Relaxed structures: LaBiAl2O6

In LaBiAl2O6, every Al atom was replaced by Sc, Ti or Ga. Each began in the structure of LaBiAl2O6, and the atoms and the lattice relaxed within its symmetry.

LaBiSc2O6 (P4/mmm), unstable to distortion according to a learned potential, relaxed in PBE (VASP):
{"group": "P4/mmm", "cell": {"a": 4.077, "c": 8.155}, "sites": [["Bi", "1c", 0.5, 0.5, 0], ["La", "1d", 0.5, 0.5, 0.5], ["O", "1a", 0, 0, 0], ["O", "1b", 0, 0, 0.5], ["O", "4i", 0, 0.5, 0.2568], ["Sc", "2g", 0, 0, 0.2499]]}

LaBiTi2O6 (P4/mmm), held on the lattice of LaBiAl2O6, relaxed in PBE (VASP):
{"group": "P4/mmm", "cell": {"a": 3.804, "c": 7.596}, "sites": [["Bi", "1c", 0.5, 0.5, 0], ["La", "1d", 0.5, 0.5, 0.5], ["O", "1a", 0, 0, 0], ["O", "1b", 0, 0, 0.5], ["O", "4i", 0, 0.5, 0.2646], ["Ti", "2g", 0, 0, 0.2508]]}
